Trigonal AsSCl from first principles

AsSCl was built from SbSCl (P3m1) by replacing Sb by As.

Method
rev-vdW-DF2: plane-wave DFT (VASP), gave the structure
HSE06+D3(BJ): hybrid DFT (VASP), relaxed for itself

Computing times, on virtual CPUs of a shared Intel Xeon server
Method | k-points | One run
rev-vdW-DF2 (VASP) | 8×8×5 | 23 s on 1 CPU
r2SCAN+D3(BJ) (VASP) | 8×8×5 | 34 s on 1 CPU
MVS (VASP) | 8×8×5 | 35 s on 1 CPU
HSEsol (VASP) | 5×5×3 | 82 s on 1 CPU
HSE06+D3(BJ) (VASP) | 4×4×3 | 87 s on 1 CPU
RPA@r2SCAN (VASP) | n/a | 18 min on 8 CPUs
One run is the wall time to compute the 3-atom cell from scratch, at fixed geometry with those k-points, plus any analysis of its bands, orbitals and charges, which differs between methods. Semilocal runs correct the energies, forces and stresses of HSE06+D3(BJ) (VASP) for a coarse k-mesh, and a single run's time leaves them out. The RPA's time for a cell covers about twenty starts of its program, on the primitive cell and several k-meshes, which count as one run.

The formation energy's elemental references include the S8 molecule. For the thermal conductivity, force constants were fitted to randomly displaced supercells, with k-meshes of their own, for the phonons' Boltzmann equation with three-phonon, four-phonon and isotope scattering. The crystal is perfect, ordered and at its 0 K volume, and conduction and scattering by electrons are left out. With PBEsol, half of about 90 measured crystals came within a fifth and nine in ten within a factor of 1.7, not counting the softest and most anharmonic, for which no value is given. Heat that tunnels between modes is added, by Wigner's formula. In four layered crystals, rev-vdW-DF2 came within 35% along the layers and up to twice too high across them. HSE06+D3(BJ) (VASP): In tests on layered crystals, this functional made a layer's own lattice about 1% too small, and put the layers about 3% too close. The HSE06+D3(BJ) k-mesh is coarse, which can put its gap about 0.05 eV off.

Structure
The crystal is trigonal (P3m1). Its primitive cell in POSCAR format:
AsSCl
1.0
3.6202 0 0
-1.8101 3.1352 0
0 0 5.9275
S Cl As
1 1 1
Direct
0.3333 0.6667 0.2316
0.6667 0.3333 0.7146
0 0 0.0036

Stability
At 0 K, rev-vdW-DF2 finds no imaginary vibration at the zone centre, though r2SCAN+D3(BJ) in the program VASP finds it unstable, with imaginary vibration at the zone centre (down to 38i cm⁻¹). The RPA's numerical error is about 5 meV per atom in a crystal with a clear gap and 15 in one without, or at times three times that, so it doesn't resolve smaller differences. In RPA@r2SCAN (VASP), at the rev-vdW-DF2 geometry and so with some strain energy, this crystal's formation energy from the elements is −0.372 eV/atom.

Properties
Property | rev-vdW-DF2 | HSE06+D3(BJ)
Band gap (eV) | 1.38 | 2.01
Formation energy (eV/atom) | −0.488 | −0.376
Volume per atom (Å³) | 22.43 | 21.44
Mean lattice thermal conductivity at 300 K (W/(m K)) | 2.75 | n/a

In rev-vdW-DF2 the gap is indirect; the valence edge is mainly S p and Cl p; the conduction edge is mainly As p.